Relaxed structures: Sn3GeSi8

One point defect at a time was put into Sn3GeSi8: Si vacancy (site 3 of 8); Sn-on-Si antisite (site 8 of 8); Sn vacancy (next to 3 Ge and 1 Sn). The perfect cell has 48 atoms. Its lattice was held, and the atoms relaxed.

Sn3GeSi8 (P3m1), relaxed in r2SCAN:
{"group": "P3m1", "cell": {"a": 4.059, "c": 19.953}, "sites": [["Ge", "1b", "1/3", "2/3", 0.4749], ["Si", "1a", 0, 0, 0.1167], ["Si", "1a", 0, 0, 0.2344], ["Si", "1a", 0, 0, 0.6305], ["Si", "1a", 0, 0, 0.7488], ["Si", "1b", "1/3", "2/3", 0.0808], ["Si", "1b", "1/3", "2/3", 0.5947], ["Si", "1b", "1/3", "2/3", 0.9633], ["Si", "1c", "2/3", "1/3", 0.7845], ["Sn", "1c", "2/3", "1/3", 0.2827], ["Sn", "1c", "2/3", "1/3", 0.4238], ["Sn", "1c", "2/3", "1/3", 0.915]]}

Sn3GeSi8 (P3m1), relaxed in PBEsol:
{"group": "P3m1", "cell": {"a": 4.048, "c": 19.884}, "sites": [["Ge", "1b", "1/3", "2/3", 0.4765], ["Si", "1a", 0, 0, 0.1159], ["Si", "1a", 0, 0, 0.2338], ["Si", "1a", 0, 0, 0.6309], ["Si", "1a", 0, 0, 0.7493], ["Si", "1b", "1/3", "2/3", 0.0804], ["Si", "1b", "1/3", "2/3", 0.5968], ["Si", "1b", "1/3", "2/3", 0.9627], ["Si", "1c", "2/3", "1/3", 0.7833], ["Sn", "1c", "2/3", "1/3", 0.2828], ["Sn", "1c", "2/3", "1/3", 0.4237], ["Sn", "1c", "2/3", "1/3", 0.9137]]}

A neutral Si vacancy (site 3 of 8) in Sn3GeSi8 (P3m1), 48-atom cell, spin-polarized, relaxed in r2SCAN:
{"group": "P3m1", "cell": {"a": 8.118, "c": 19.953}, "sites": [["Ge", "1c", "2/3", "1/3", 0.5292], ["Ge", "3d", 0.1654, 0.3308, 0.5265], ["Si", "1a", 0, 0, 0.2507], ["Si", "1a", 0, 0, 0.3697], ["Si", "1a", 0, 0, 0.8772], ["Si", "1b", "1/3", "2/3", 0.2134], ["Si", "1c", "2/3", "1/3", 0.0351], ["Si", "1c", "2/3", "1/3", 0.4071], ["Si", "1c", "2/3", "1/3", 0.9174], ["Si", "3d", 0, 0.5, 0.37], ["Si", "3d", 0.0002, 0.5001, 0.2506], ["Si", "3d", 0.165, 0.3301, 0.0333], ["Si", "3d", 0.1662, 0.3323, 0.9145], ["Si", "3d", 0.1663, 0.3327, 0.4061], ["Si", "3d", 0.3331, 0.1665, 0.2146], ["Si", "3d", 0.5003, 0.0005, 0.88], ["Si", "3d", 0.5048, 0.0095, 0.7622], ["Sn", "1b", "1/3", "2/3", 0.0807], ["Sn", "1b", "1/3", "2/3", 0.5791], ["Sn", "1b", "1/3", "2/3", 0.7212], ["Sn", "3d", 0.2808, 0.1404, 0.727], ["Sn", "3d", 0.3312, 0.1656, 0.5829], ["Sn", "3d", 0.3332, 0.1666, 0.0834]]}

A neutral Si vacancy (site 3 of 8) in Sn3GeSi8 (P3m1), 48-atom cell, spin-polarized, relaxed in PBEsol:
{"group": "P3m1", "cell": {"a": 8.095, "c": 19.884}, "sites": [["Ge", "1c", "2/3", "1/3", 0.5302], ["Ge", "3d", 0.165, 0.33, 0.527], ["Si", "1a", 0, 0, 0.2507], ["Si", "1a", 0, 0, 0.37], ["Si", "1a", 0, 0, 0.8715], ["Si", "1b", "1/3", "2/3", 0.2135], ["Si", "1c", "2/3", "1/3", 0.0344], ["Si", "1c", "2/3", "1/3", 0.4076], ["Si", "1c", "2/3", "1/3", 0.9165], ["Si", "3d", 0.0001, 0.5, 0.8796], ["Si", "3d", 0.0004, 0.5002, 0.2507], ["Si", "3d", 0.1649, 0.3298, 0.032], ["Si", "3d", 0.165, 0.33, 0.9131], ["Si", "3d", 0.1663, 0.3326, 0.4062], ["Si", "3d", 0.3331, 0.1666, 0.215], ["Si", "3d", 0.5, 0.0001, 0.3704], ["Si", "3d", 0.506, 0.0119, 0.7615], ["Sn", "1b", "1/3", "2/3", 0.0806], ["Sn", "1b", "1/3", "2/3", 0.5797], ["Sn", "1b", "1/3", "2/3", 0.7218], ["Sn", "3d", 0.2736, 0.1368, 0.7287], ["Sn", "3d", 0.3311, 0.1656, 0.5846], ["Sn", "3d", 0.3329, 0.1664, 0.0837]]}

A neutral Sn-on-Si antisite (site 8 of 8) in Sn3GeSi8 (P3m1), 48-atom cell, relaxed in r2SCAN:
{"group": "P3m1", "cell": {"a": 8.118, "c": 19.953}, "sites": [["Ge", "1a", 0, 0, 0.5252], ["Ge", "3d", 0.0009, 0.5005, 0.5252], ["Si", "1a", 0, 0, 0.4056], ["Si", "1a", 0, 0, 0.9092], ["Si", "1b", "1/3", "2/3", 0.2547], ["Si", "1b", "1/3", "2/3", 0.3718], ["Si", "1b", "1/3", "2/3", 0.7653], ["Si", "1b", "1/3", "2/3", 0.8829], ["Si", "1c", "2/3", "1/3", 0.216], ["Si", "3d", 0.0001, 0.5, 0.4059], ["Si", "3d", 0.0007, 0.5004, 0.9189], ["Si", "3d", 0.168, 0.336, 0.2181], ["Si", "3d", 0.3335, 0.1668, 0.3702], ["Si", "3d", 0.3338, 0.1669, 0.252], ["Si", "3d", 0.3364, 0.1682, 0.8807], ["Si", "3d", 0.3368, 0.1684, 0.7636], ["Si", "3d", 0.5001, 0.0002, 0.0368], ["Sn", "1a", 0, 0, 0.0356], ["Sn", "1c", "2/3", "1/3", 0.0855], ["Sn", "1c", "2/3", "1/3", 0.5743], ["Sn", "1c", "2/3", "1/3", 0.7136], ["Sn", "3d", 0.1666, 0.3332, 0.5763], ["Sn", "3d", 0.1667, 0.3334, 0.7171], ["Sn", "3d", 0.1745, 0.3489, 0.0888]]}

A neutral Sn-on-Si antisite (site 8 of 8) in Sn3GeSi8 (P3m1), 48-atom cell, relaxed in PBEsol:
{"group": "P3m1", "cell": {"a": 8.095, "c": 19.884}, "sites": [["Ge", "1a", 0, 0, 0.5245], ["Ge", "3d", 0.0013, 0.5007, 0.5237], ["Si", "1a", 0, 0, 0.4044], ["Si", "1a", 0, 0, 0.9085], ["Si", "1b", "1/3", "2/3", 0.2546], ["Si", "1b", "1/3", "2/3", 0.3716], ["Si", "1b", "1/3", "2/3", 0.7656], ["Si", "1b", "1/3", "2/3", 0.8834], ["Si", "1c", "2/3", "1/3", 0.2173], ["Si", "3d", 0.0004, 0.5002, 0.404], ["Si", "3d", 0.0007, 0.5003, 0.919], ["Si", "3d", 0.1681, 0.3362, 0.2198], ["Si", "3d", 0.3333, 0.1666, 0.3702], ["Si", "3d", 0.3341, 0.1671, 0.2519], ["Si", "3d", 0.337, 0.1685, 0.8811], ["Si", "3d", 0.3374, 0.1687, 0.7637], ["Si", "3d", 0.5003, 0.0006, 0.037], ["Sn", "1a", 0, 0, 0.0353], ["Sn", "1c", "2/3", "1/3", 0.0869], ["Sn", "1c", "2/3", "1/3", 0.5735], ["Sn", "1c", "2/3", "1/3", 0.7126], ["Sn", "3d", 0.1667, 0.3333, 0.7168], ["Sn", "3d", 0.1668, 0.3335, 0.5762], ["Sn", "3d", 0.1747, 0.3494, 0.0905]]}

A neutral Sn vacancy (next to 3 Ge and 1 Sn) in Sn3GeSi8 (P3m1), 48-atom cell, spin-polarized, relaxed in PBEsol (doubtful):
{"group": "P3m1", "cell": {"a": 8.095, "c": 19.884}, "sites": [["Ge", "1b", "1/3", "2/3", 0.5272], ["Ge", "3d", 0.2471, 0.1235, 0.5329], ["Si", "1a", 0, 0, 0.2174], ["Si", "1b", "1/3", "2/3", 0.0343], ["Si", "1b", "1/3", "2/3", 0.4065], ["Si", "1b", "1/3", "2/3", 0.9154], ["Si", "1c", "2/3", "1/3", 0.2572], ["Si", "1c", "2/3", "1/3", 0.3781], ["Si", "1c", "2/3", "1/3", 0.765], ["Si", "1c", "2/3", "1/3", 0.8826], ["Si", "3d", 0.1563, 0.3125, 0.7616], ["Si", "3d", 0.1653, 0.3306, 0.88], ["Si", "3d", 0.1656, 0.3312, 0.3715], ["Si", "3d", 0.1666, 0.3333, 0.2527], ["Si", "3d", 0.3277, 0.1639, 0.4114], ["Si", "3d", 0.3327, 0.1664, 0.9179], ["Si", "3d", 0.3329, 0.1665, 0.0359], ["Si", "3d", 0.5007, 0.0014, 0.2179], ["Sn", "1a", 0, 0, 0.0864], ["Sn", "1a", 0, 0, 0.6886], ["Sn", "3d", 0.0038, 0.5019, 0.7146], ["Sn", "3d", 0.5001, 0.0001, 0.0865], ["Sn", "3d", 0.5102, 0.0205, 0.5722]]}

A neutral Sn vacancy (next to 3 Ge and 1 Sn) in Sn3GeSi8 (P3m1), 48-atom cell, spin-polarized, relaxed in r2SCAN (second run):
{"group": "P3m1", "cell": {"a": 8.119, "c": 19.953}, "sites": [["Ge", "1c", "2/3", "1/3", 0.5265], ["Ge", "3d", 0.2061, 0.4121, 0.5319], ["Si", "1a", 0, 0, 0.2562], ["Si", "1a", 0, 0, 0.3771], ["Si", "1a", 0, 0, 0.7646], ["Si", "1a", 0, 0, 0.8819], ["Si", "1b", "1/3", "2/3", 0.2163], ["Si", "1c", "2/3", "1/3", 0.0357], ["Si", "1c", "2/3", "1/3", 0.4062], ["Si", "1c", "2/3", "1/3", 0.9171], ["Si", "3d", 0.0003, 0.5002, 0.2522], ["Si", "3d", 0.0017, 0.5009, 0.8809], ["Si", "3d", 0.0018, 0.5009, 0.3708], ["Si", "3d", 0.0041, 0.5021, 0.7624], ["Si", "3d", 0.1667, 0.3335, 0.918], ["Si", "3d", 0.1668, 0.3336, 0.0359], ["Si", "3d", 0.1695, 0.339, 0.4105], ["Si", "3d", 0.3322, 0.1661, 0.2173], ["Sn", "1b", "1/3", "2/3", 0.0854], ["Sn", "1b", "1/3", "2/3", 0.7069], ["Sn", "3d", 0.3158, 0.1579, 0.5709], ["Sn", "3d", 0.3328, 0.1664, 0.0858], ["Sn", "3d", 0.3338, 0.1669, 0.7132]]}
